Relaxed structures: In3Al2NP4

In In3Al2NP4, one P atom in 12 (next to 1 Al and 3 In) was replaced by O, Se or Sn. All runs used one cell of 30 atoms, in which the atoms and the lattice relaxed.

In3Al2NP4 (started in Cm), relaxed in SG4 (VASP):
{"group": "Imm2", "cell": {"a": 3.907, "b": 19.478, "c": 5.41}, "sites": [["Al", "4d", 0, 0.0801, 0.982], ["In", "2b", 0, 0.5, 0.0641], ["In", "4d", 0, 0.2992, 0.9788], ["N", "2a", 0, 0, 0.7858], ["P", "4d", 0, 0.1855, 0.7616], ["P", "4d", 0, 0.4083, 0.7277]]}

In3Al2NP4 (Cm), relaxed in r2SCAN+D3(BJ) (our DFT code):
{"group": "Cm", "cell": {"a": 6.69, "b": 19.494, "c": 3.912, "beta": 125.78}, "sites": [["Al", "4b", 0.4817, 0.4196, 0.9816], ["In", "2a", 0.0623, 0.5, 0.0623], ["In", "4b", 0.4795, 0.2007, 0.9796], ["N", "2a", 0.288, 0.5, 0.788], ["P", "4b", 0.2273, 0.0919, 0.7272], ["P", "4b", 0.2614, 0.3143, 0.7614]]}

In3Al2NP4 (started in Cm), relaxed in HSE06 (our DFT code):
{"group": "Imm2", "cell": {"a": 3.923, "b": 19.531, "c": 5.452}, "sites": [["Al", "4d", 0, 0.0803, 0.0186], ["In", "2b", 0, 0.5, 0.9381], ["In", "4d", 0, 0.2995, 0.0198], ["N", "2a", 0, 0, 0.213], ["P", "4d", 0, 0.1859, 0.2389], ["P", "4d", 0, 0.4082, 0.2723]]}

O substituting for P (next to 1 Al and 3 In) in In3Al2NP4 (Cm), 1 in 12, relaxed in r2SCAN (our DFT code):
30
Lattice="3.8884 0.0252 5.4018 7.764 -0.0124 -5.3927 -1.9335 9.7297 -2.6635" pbc="T T T"
In 7.78 9.717 -5.023
P 5.785 1.866 -4.212
P 5.843 6.077 -3.889
In 1.95 3.923 -2.814
Al 1.964 8.176 -2.783
Al 5.815 8.222 -2.771
In 6.001 3.853 -2.633
In 9.516 3.86 -2.58
In 5.794 0.043 -2.391
O 7.744 3.159 -1.421
P 0.023 7.933 -1.444
P 3.88 7.953 -1.413
P 7.775 7.992 -1.447
P -0.023 3.623 -1.261
P 3.918 3.637 -1.251
N 7.752 0.056 -1.165
N 3.869 0.039 -1.132
Al 7.76 1.747 -0.297
In 7.845 5.763 -0.184
Al -0.001 1.566 -0.081
Al 3.87 1.599 -0.057
In 0.013 5.832 -0.056
In 3.867 5.83 -0.023
P 5.871 1.861 1.176
P 1.912 1.841 1.289
P 5.896 6.147 1.391
P 1.918 6.08 1.538
Al 1.963 8.2 2.628
In 5.85 0.066 3.009
N 3.911 0.038 4.245

O substituting for P (next to 1 Al and 3 In) in In3Al2NP4 (Cm), 1 in 12, relaxed in PBEsol (our DFT code):
30
Lattice="3.8804 0.0086 5.3902 7.7522 -0.0095 -5.3839 -1.9409 9.6556 -2.6791" pbc="T T T"
In 7.761 9.635 -5.026
P 5.788 1.832 -4.183
P 5.795 6.036 -3.929
In 1.935 3.892 -2.808
Al 1.954 8.099 -2.801
Al 5.792 8.175 -2.795
In 5.994 3.843 -2.647
In 9.52 3.827 -2.618
In 5.784 0.009 -2.378
P 0.014 7.866 -1.463
P 7.743 7.864 -1.466
P 3.867 7.878 -1.436
O 7.755 3.308 -1.297
P -0.03 3.59 -1.267
P 3.911 3.596 -1.275
N 7.747 0.091 -1.173
N 3.861 0.025 -1.149
Al 7.757 1.775 -0.274
In 7.804 5.611 -0.219
Al -0.005 1.547 -0.083
Al 3.867 1.576 -0.066
In -0.006 5.784 -0.069
In 3.851 5.768 -0.045
P 5.859 1.826 1.176
P 1.907 1.809 1.278
P 5.882 6.067 1.356
P 1.905 6.024 1.504
Al 1.944 8.117 2.608
In 5.837 0.043 3.009
N 3.899 0.015 4.22

O substituting for P (next to 1 Al and 3 In) in In3Al2NP4 (Cm), 1 in 12, relaxed in SG4 (VASP):
30
Lattice="3.8711 0.0075 5.3749 7.7338 -0.0087 -5.3689 -1.9365 9.6328 -2.6733" pbc="T T T"
In 7.743 9.61 -5.005
P 5.772 1.824 -4.172
P 5.774 6.032 -3.919
In 1.928 3.889 -2.807
Al 1.949 8.082 -2.794
Al 5.777 8.162 -2.787
In 5.979 3.84 -2.647
In 9.501 3.821 -2.616
In 5.769 0.006 -2.365
P 0.015 7.848 -1.46
P 7.724 7.845 -1.465
P 3.857 7.862 -1.433
O 7.736 3.304 -1.288
P -0.028 3.575 -1.261
P 3.901 3.578 -1.274
N 7.727 0.094 -1.171
N 3.851 0.024 -1.146
Al 7.738 1.77 -0.272
In 7.789 5.584 -0.233
Al -0.005 1.538 -0.079
Al 3.857 1.567 -0.063
In 3.841 5.75 -0.051
In -0.008 5.768 -0.069
P 5.845 1.817 1.171
P 1.903 1.8 1.275
P 5.873 6.06 1.344
P 1.903 6.016 1.502
Al 1.939 8.101 2.603
In 5.823 0.042 3.008
N 3.891 0.014 4.207

O substituting for P (next to 1 Al and 3 In) in In3Al2NP4 (Cm), 1 in 12, relaxed in r2SCAN+D3(BJ) (our DFT code):
30
Lattice="3.8717 0.0229 5.3767 7.7294 -0.0053 -5.3667 -1.9212 9.6876 -2.658" pbc="T T T"
In 7.752 9.681 -5.002
P 5.758 1.862 -4.19
P 5.814 6.056 -3.88
In 1.941 3.914 -2.807
Al 1.961 8.138 -2.779
Al 5.792 8.189 -2.765
In 5.973 3.847 -2.626
In 9.472 3.861 -2.565
In 5.767 0.044 -2.376
O 7.704 3.169 -1.396
P 0.029 7.899 -1.444
P 3.866 7.919 -1.413
P 7.743 7.954 -1.443
P -0.02 3.607 -1.258
N 7.718 0.062 -1.162
P 3.899 3.619 -1.249
N 3.851 0.039 -1.128
Al 7.723 1.745 -0.289
In 7.822 5.711 -0.211
Al 0 1.562 -0.078
Al 3.85 1.593 -0.054
In 0.019 5.806 -0.06
In 3.856 5.803 -0.03
P 5.843 1.851 1.174
P 1.902 1.839 1.289
P 5.886 6.118 1.367
P 1.918 6.058 1.527
Al 1.957 8.164 2.613
In 5.823 0.064 2.999
N 3.894 0.037 4.224

O substituting for P (next to 1 Al and 3 In) in In3Al2NP4 (Cm), 1 in 12, relaxed in HSE06 (our DFT code):
30
Lattice="3.8811 0.0272 5.3954 7.7491 -0.0109 -5.386 -1.927 9.7267 -2.6589" pbc="T T T"
In 7.768 9.718 -5.016
P 5.774 1.864 -4.205
P 5.839 6.071 -3.874
In 1.947 3.917 -2.811
Al 1.961 8.177 -2.779
Al 5.803 8.224 -2.769
In 5.987 3.846 -2.628
In 9.499 3.86 -2.566
In 5.783 0.051 -2.388
O 7.726 3.143 -1.436
P 0.023 7.934 -1.435
P 3.874 7.952 -1.407
P 7.762 8.011 -1.444
P -0.019 3.623 -1.254
N 7.736 0.053 -1.175
P 3.91 3.639 -1.247
N 3.862 0.038 -1.138
Al 7.744 1.744 -0.307
In 7.84 5.801 -0.178
Al 0.002 1.56 -0.078
Al 3.863 1.595 -0.058
In 0.017 5.831 -0.052
In 3.859 5.83 -0.02
P 5.861 1.857 1.178
P 1.912 1.843 1.294
P 5.886 6.143 1.392
P 1.917 6.076 1.543
Al 1.962 8.203 2.624
In 5.839 0.066 3.004
N 3.905 0.04 4.232

Se substituting for P (next to 1 Al and 3 In) in In3Al2NP4 (Cm), 1 in 12, relaxed in r2SCAN (our DFT code):
30
Lattice="3.9607 -0.0054 5.4816 7.9185 0.0063 -5.4795 -1.9796 9.8134 -2.7511" pbc="T T T"
In 3.95 9.815 -5.093
In 7.925 9.805 -5.107
P 5.95 1.783 -4.242
P 5.976 6.157 -4.059
N 1.963 9.806 -3.906
N 5.95 9.798 -3.906
In 5.811 3.921 -2.93
Al 5.931 8.228 -2.852
In 1.99 3.906 -2.84
Al 1.974 8.239 -2.848
P -0.002 8.022 -1.512
P 3.959 8.019 -1.516
P 7.922 8.054 -1.537
P -0.002 3.647 -1.309
P 3.956 3.651 -1.279
Se 7.926 3.661 -1.307
In 0.014 5.897 -0.151
Al 0.003 1.566 -0.122
Al 3.956 1.556 -0.103
In 3.962 5.912 -0.127
Al 7.919 1.484 -0.036
In 7.91 6.053 -0.043
In 3.963 9.803 0.364
P 1.97 1.773 1.236
P 5.937 1.789 1.241
P 1.972 6.174 1.408
P 5.914 6.142 1.451
N 1.984 9.806 1.564
In 2.104 3.928 2.518
Al 1.994 8.242 2.622

Se substituting for P (next to 1 Al and 3 In) in In3Al2NP4 (Cm), 1 in 12, relaxed in PBEsol (our DFT code):
30
Lattice="3.9486 -0.0048 5.4524 7.8926 0.0058 -5.4491 -1.9734 9.7872 -2.7355" pbc="T T T"
In 3.937 9.788 -5.061
In 7.898 9.778 -5.074
P 5.933 1.772 -4.212
P 5.96 6.14 -4.035
N 1.961 9.78 -3.901
N 5.927 9.772 -3.902
In 5.795 3.911 -2.91
In 1.985 3.897 -2.823
Al 1.969 8.219 -2.832
Al 5.91 8.208 -2.836
P -0.002 8.006 -1.5
P 3.946 8.002 -1.501
P 7.896 8.04 -1.523
P -0.003 3.638 -1.3
P 3.942 3.643 -1.265
Se 7.903 3.654 -1.296
In 0.015 5.88 -0.154
Al 0.003 1.56 -0.123
Al 3.943 1.55 -0.101
In 3.949 5.896 -0.124
Al 7.893 1.478 -0.033
In 7.885 6.035 -0.041
In 3.952 9.779 0.367
P 1.962 1.762 1.234
P 5.916 1.783 1.241
P 5.893 6.125 1.449
P 1.963 6.158 1.401
N 1.977 9.78 1.538
In 2.096 3.918 2.503
Al 1.988 8.223 2.609

Se substituting for P (next to 1 Al and 3 In) in In3Al2NP4 (Cm), 1 in 12, relaxed in SG4 (VASP):
30
Lattice="3.9388 -0.0049 5.4322 7.8733 0.0059 -5.429 -1.9686 9.7694 -2.7255" pbc="T T T"
In 3.927 9.769 -5.033
In 7.879 9.758 -5.048
P 5.92 1.764 -4.194
P 5.948 6.135 -4.017
N 1.953 9.762 -3.891
N 5.915 9.755 -3.893
In 5.777 3.905 -2.904
In 1.981 3.89 -2.815
Al 1.964 8.208 -2.821
Al 5.895 8.198 -2.826
P -0.002 7.996 -1.495
P 3.936 7.993 -1.497
P 7.876 8.033 -1.52
P -0.004 3.623 -1.293
P 3.933 3.629 -1.254
Se 7.885 3.642 -1.288
In 0.015 5.867 -0.162
Al 3.932 1.542 -0.098
Al 0.002 1.551 -0.121
In 3.939 5.886 -0.129
Al 7.876 1.47 -0.03
In 7.865 6.027 -0.044
In 3.942 9.762 0.371
P 1.956 1.752 1.23
P 5.902 1.775 1.235
P 5.877 6.119 1.448
P 1.957 6.154 1.397
N 1.972 9.761 1.527
In 2.094 3.912 2.484
Al 1.983 8.212 2.6

Se substituting for P (next to 1 Al and 3 In) in In3Al2NP4 (Cm), 1 in 12, relaxed in r2SCAN+D3(BJ) (our DFT code):
30
Lattice="3.9423 -0.0055 5.452 7.8815 0.0065 -5.4498 -1.9703 9.7783 -2.7365" pbc="T T T"
In 3.931 9.78 -5.062
In 7.888 9.77 -5.077
P 5.923 1.774 -4.216
P 5.949 6.137 -4.035
N 1.953 9.771 -3.89
N 5.924 9.764 -3.891
In 5.785 3.908 -2.915
In 1.981 3.893 -2.826
Al 1.964 8.21 -2.833
Al 5.904 8.2 -2.837
P -0.002 7.995 -1.503
P 3.94 7.992 -1.507
P 7.885 8.028 -1.528
P -0.003 3.632 -1.3
P 3.938 3.635 -1.269
Se 7.89 3.647 -1.298
In 0.014 5.874 -0.154
Al 0.003 1.56 -0.121
Al 3.937 1.55 -0.101
In 3.943 5.89 -0.128
Al 7.883 1.479 -0.035
In 7.874 6.029 -0.047
In 3.944 9.769 0.364
P 1.959 1.765 1.232
P 5.909 1.782 1.235
P 5.886 6.121 1.445
P 1.962 6.154 1.402
N 1.975 9.771 1.55
In 2.094 3.915 2.501
Al 1.985 8.213 2.609

Se substituting for P (next to 1 Al and 3 In) in In3Al2NP4 (Cm), 1 in 12, relaxed in HSE06 (our DFT code):
30
Lattice="3.9589 -0.0055 5.464 7.9186 0.006 -5.4645 -1.979 9.7991 -2.7422" pbc="T T T"
In 7.926 9.79 -5.082
P 5.95 1.77 -4.225
P 5.975 6.142 -4.048
N 1.967 9.791 -3.91
N 5.949 9.783 -3.91
In 5.809 3.908 -2.921
In 1.989 3.894 -2.833
Al 1.974 8.231 -2.844
Al 5.93 8.219 -2.848
In 5.929 0.004 -2.324
P -0.001 8.021 -1.503
P 3.958 8.018 -1.509
P 7.921 8.054 -1.528
P -0.001 3.647 -1.304
P 3.955 3.65 -1.276
Se 7.924 3.664 -1.305
In 0.014 5.894 -0.151
Al 3.956 1.549 -0.107
Al 0.004 1.559 -0.124
In 3.959 5.91 -0.128
Al 7.917 1.475 -0.041
In 7.907 6.05 -0.045
In 3.962 9.789 0.372
P 1.97 1.759 1.236
P 5.936 1.776 1.239
P 5.912 6.128 1.444
P 1.971 6.159 1.405
N 1.984 9.791 1.547
In 2.102 3.915 2.51
Al 1.994 8.234 2.613

Sn substituting for P (next to 1 Al and 3 In) in In3Al2NP4 (Cm), 1 in 12, relaxed in r2SCAN (our DFT code):
30
Lattice="3.8838 -0.0102 5.5437 7.7697 0.0101 -5.5453 -1.9419 9.9354 -2.79" pbc="T T T"
P 5.835 1.771 -4.252
P 5.845 6.293 -4.129
N 5.835 9.827 -3.94
N 1.974 9.927 -3.938
In 5.777 4.017 -3.099
In 1.961 3.983 -2.872
Al 5.851 8.279 -2.866
Al 1.947 8.36 -2.858
In 5.866 0.006 -2.393
In 9.681 0.021 -2.447
P -0.021 8.147 -1.531
P 3.905 8.114 -1.501
P 7.779 8.175 -1.506
P -0.068 3.705 -1.356
P 3.962 3.698 -1.321
Sn 7.754 3.653 -1.212
In -0.017 5.982 -0.192
Al -0.022 1.593 -0.135
Al 3.914 1.578 -0.112
In 3.942 5.967 -0.143
In 7.728 6.1 -0.079
Al 7.765 1.376 0.008
In 3.878 9.91 0.357
P 1.948 1.81 1.206
P 5.819 1.784 1.339
P 1.949 6.295 1.355
P 5.805 6.261 1.53
In 1.945 4.029 2.453
Al 1.922 8.348 2.636
N 3.851 -0.006 4.372

Sn substituting for P (next to 1 Al and 3 In) in In3Al2NP4 (Cm), 1 in 12, relaxed in PBEsol (our DFT code):
30
Lattice="3.8633 -0.0104 5.5232 7.728 0.0094 -5.5243 -1.9325 9.91 -2.7797" pbc="T T T"
P 5.807 1.761 -4.228
P 5.816 6.274 -4.124
P 1.91 6.252 -3.986
N 5.805 9.794 -3.941
N 1.965 9.903 -3.933
In 5.756 4.009 -3.103
In 1.957 3.973 -2.851
Al 5.82 8.251 -2.856
Al 1.939 8.343 -2.843
In 5.835 0.01 -2.374
In 9.628 0.024 -2.437
P -0.023 8.132 -1.525
P 3.886 8.096 -1.484
P 7.737 8.165 -1.494
P -0.083 3.696 -1.359
P 3.962 3.691 -1.314
Sn 7.701 3.633 -1.184
In -0.017 5.964 -0.209
Al -0.025 1.59 -0.142
Al 3.899 1.578 -0.111
In 3.926 5.947 -0.14
In 7.678 6.091 -0.083
Al 7.723 1.351 0.02
In 3.859 9.885 0.366
P 1.934 1.805 1.204
P 5.79 1.779 1.347
P 1.934 6.278 1.345
In 1.914 4.021 2.437
Al 1.908 8.328 2.621
N 3.827 -0.006 4.338

Sn substituting for P (next to 1 Al and 3 In) in In3Al2NP4 (Cm), 1 in 12, relaxed in SG4 (VASP):
30
Lattice="3.8473 -0.0113 5.5098 7.6963 0.0104 -5.511 -1.9244 9.8934 -2.7747" pbc="T T T"
P 5.788 1.75 -4.214
P 5.796 6.273 -4.121
P 1.901 6.246 -3.962
N 5.783 9.772 -3.933
N 1.961 9.887 -3.923
In 5.74 4.008 -3.121
In 1.954 3.966 -2.839
Al 5.797 8.237 -2.848
Al 1.935 8.336 -2.832
In 5.812 0.011 -2.357
In 9.585 0.032 -2.428
P -0.026 8.13 -1.526
P 3.874 8.085 -1.476
P 7.705 8.158 -1.49
P -0.1 3.682 -1.363
P 3.966 3.676 -1.311
Sn 7.662 3.611 -1.168
In -0.019 5.954 -0.232
Al -0.027 1.585 -0.147
Al 3.888 1.573 -0.107
In 3.918 5.931 -0.144
In 7.64 6.083 -0.087
Al 7.692 1.329 0.033
In 3.846 9.865 0.377
P 1.924 1.803 1.195
P 1.922 6.28 1.331
P 5.767 1.77 1.353
In 1.888 4.024 2.413
Al 1.897 8.32 2.609
N 3.807 -0.005 4.323

Sn substituting for P (next to 1 Al and 3 In) in In3Al2NP4 (Cm), 1 in 12, relaxed in r2SCAN+D3(BJ) (our DFT code):
30
Lattice="3.8633 -0.0105 5.5183 7.7293 0.0107 -5.5203 -1.9313 9.8999 -2.7781" pbc="T T T"
P 5.806 1.763 -4.231
P 5.816 6.273 -4.113
N 5.805 9.791 -3.925
N 1.964 9.891 -3.922
In 5.747 4.006 -3.093
In 1.952 3.97 -2.86
Al 5.821 8.249 -2.852
Al 1.938 8.331 -2.843
In 5.835 0.006 -2.378
In 9.63 0.024 -2.435
P -0.021 8.121 -1.525
P 3.886 8.085 -1.491
P 7.739 8.147 -1.498
P -0.071 3.69 -1.351
P 3.947 3.682 -1.313
Sn 7.711 3.635 -1.207
In -0.017 5.96 -0.2
Al -0.023 1.589 -0.136
Al 3.896 1.574 -0.11
In 3.924 5.942 -0.145
In 7.685 6.076 -0.085
Al 7.723 1.369 0.011
In 3.859 9.872 0.361
P 1.937 1.805 1.201
P 5.788 1.775 1.338
P 1.938 6.276 1.347
P 5.775 6.239 1.528
In 1.932 4.018 2.436
Al 1.911 8.318 2.622
N 3.83 -0.006 4.348

Sn substituting for P (next to 1 Al and 3 In) in In3Al2NP4 (Cm), 1 in 12, relaxed in HSE06 (our DFT code):
30
Lattice="3.8743 -0.0106 5.54 7.7573 0.012 -5.5462 -1.9359 9.9157 -2.7899" pbc="T T T"
P 5.827 1.768 -4.248
P 5.834 6.276 -4.132
N 5.825 9.806 -3.952
N 1.971 9.908 -3.945
In 5.767 4.008 -3.106
In 1.963 3.976 -2.871
Al 1.945 8.347 -2.859
Al 5.84 8.265 -2.87
In 5.854 0.009 -2.391
In 9.664 0.026 -2.447
P -0.019 8.135 -1.527
P 3.899 8.099 -1.498
P 7.764 8.165 -1.507
P -0.07 3.701 -1.358
P 3.963 3.69 -1.322
Sn 7.737 3.64 -1.213
In -0.018 5.971 -0.194
Al -0.022 1.59 -0.136
Al 3.909 1.574 -0.112
In 3.934 5.953 -0.146
In 7.716 6.087 -0.092
Al 7.749 1.369 0.002
In 3.872 9.889 0.357
P 1.944 1.811 1.212
P 5.809 1.777 1.344
P 1.945 6.281 1.352
P 5.796 6.246 1.522
In 1.943 4.025 2.452
Al 1.918 8.337 2.634
N 3.843 -0.005 4.361
